Crystal record: Ti2HfSb (P4/mmm)

Ti2HfSb was modelled from Ti2NbSb (P4/mmm) by replacing Nb by Hf.

r2SCAN: meta-GGA DFT (our DFT code), gave the structure
PBEsol: plane-wave DFT (our DFT code), relaxed for itself

Computing times, on virtual CPUs of a shared AMD EPYC server
Method | k-points | One run
r2SCAN (our DFT code) | 10×10×6 | 37 s on 1 CPU
PBEsol (our DFT code) | 10×10×6 | 20 s on 1 CPU
MS-PBEl (VASP) | 10×10×6 | not given
rSCAN (GPAW) | 10×10×6 | not given
HSE06 (our DFT code) | 8×8×5 | 62 s on 2 CPUs
PBEsol+DMFT (w2dynamics) | 16×16×8 | not given
One run is the wall time to compute the 4-atom cell from scratch, at fixed geometry with those k-points, plus any analysis of its bands, orbitals and charges, which differs between methods. DMFT's k-points and times are for primitive cells, which can have fewer atoms, and one run covers its bands and all the iterations of its loop.

The plasma energy is the unscreened one, from the bands' slopes on the Fermi surface, which was sampled on a fine grid of its own, and not on the k-mesh. It is not the plasmon's energy, which is shifted by transitions between bands. Among metals that have been measured, Drude fits to optical data mostly come within 10% of such values for simple and noble metals. They are up to about 40% lower for transition metals and their compounds, and lower still for strongly correlated ones. The mean over directions is a root mean square. Spin-orbit coupling can matter with Hf: in tests on metals with 5d elements, it lowered the plasma energy by 5% typically and 17% at most. The resistivity is only the part that phonons cause in a perfect, ordered crystal, by the Boltzmann equation with harmonic phonons and no thermal expansion. In tests, half of 74 compounds measured 1.1 to 2 times r2SCAN's value, or 1.2 to 2.1 times PBEsol's, in part from their defects. A quarter measured more, carbides often several times as much, and a few about a third less than was computed. Spin-orbit coupling is left out, and can matter with Hf: in tests with Ta, W, Re, Ir and Pt, leaving it out put the resistivity 4 to 36% low. With a mean free path under about 3 nm a real metal's resistivity begins to saturate. That is left out, and may be why PBEsol puts titanium's and vanadium's about 25% high. Vanadium's is 60% high in r2SCAN, which makes its coupling too strong. The mean over directions is the inverse of the mean conductivity, and is near a polycrystal's value.

data_Ti2HfSb
_symmetry_space_group_name_H-M 'P4/mmm'
_symmetry_Int_Tables_number 123
_cell_length_a 3.521
_cell_length_b 3.521
_cell_length_c 6.186
_cell_angle_alpha 90
_cell_angle_beta 90
_cell_angle_gamma 90
loop_
_atom_site_label
_atom_site_fract_x
_atom_site_fract_y
_atom_site_fract_z
Ti1 0 0 0.2643
Hf1 0.5 0.5 0
Sb1 0.5 0.5 0.5

Property | r2SCAN | PBEsol
Formation energy (eV/atom) | −0.358 | −0.368
Volume per atom (Å³) | 19.17 | 18.59
Resistivity from phonons at 300 K (mean over directions), in μΩ cm | 66.4 | 61.7
Drude plasma energy (mean over directions), in eV | 3.19 | 3.20

It has no band gap in r2SCAN, and the states at the Fermi level are mainly Ti d and Hf d. It has none in HSE06 either. Dynamical mean-field theory (PBEsol+DMFT in w2dynamics; U = 3.7 eV and J = 0.57 eV on Ti d; a static U of 2 eV on Sb p) describes the paramagnet at 600 K. Such results depend on U and J, and some true Mott insulators stay metals. The paramagnet is a Fermi liquid. It has a mass enhancement of 1.2 and no large unscreened d moment.

At 0 K, r2SCAN finds no imaginary vibration in a supercell of 128 atoms.